Pd2CoNiGe2 (P-6m2)

This crystal was built from Pd2PtNiGe2 (P-6m2; itself made from Ni2Ge by substitution) by replacing Pt by Co.

We optimised the atoms and lattice with plane-wave PBEsol in GPAW, keeping the symmetry. For comparison we relaxed it with the machine-learned potential PET-OMat-S.

Computing times, on virtual CPUs of a shared server
Method | k-points | One run
PBEsol (GPAW) | 10×10×7 | 2 min on 2 CPUs
PET-OMat-S | n/a | under 1 s on 1 CPU
One run is the wall time to compute the 6-atom cell from scratch, at fixed geometry with those k-points, plus any analysis of its bands, orbitals and charges, which differs between methods.

A machine-learned potential finds that this structure, once disturbed, distorts and gains at least 93 meV per atom. The density of states is a broadened average over interpolated bands, and can be 20% or more from the value at the Fermi level itself. The properties listed below are for a state with no moment on Co or Ni.

data_Pd2CoNiGe2
_symmetry_space_group_name_H-M 'P-6m2'
_symmetry_Int_Tables_number 187
_cell_length_a 4.069
_cell_length_b 4.069
_cell_length_c 5.417
_cell_angle_alpha 90
_cell_angle_beta 90
_cell_angle_gamma 120
loop_
_atom_site_label
_atom_site_fract_x
_atom_site_fract_y
_atom_site_fract_z
Ni1 0.6667 0.3333 0
Ge1 0.6667 0.3333 0.5
Ge2 0.3333 0.6667 0
Pd1 0 0 0.249
Co1 0.3333 0.6667 0.5

Formation energy (eV/atom): PBEsol gives −0.335, PET-OMat-S gives −0.287
Volume per atom (Å³): PBEsol gives 12.94, PET-OMat-S gives 13.46
Bulk modulus (GPa): PET-OMat-S gives 170
Density of states at E_F (states/eV per atom): PBEsol gives 0.59

It has no band gap in PBEsol, and the states at the Fermi level are mainly Co d and Pd d.

At 0 K, PET-OMat-S finds it unstable, with imaginary vibration at the zone centre (down to 44i cm⁻¹).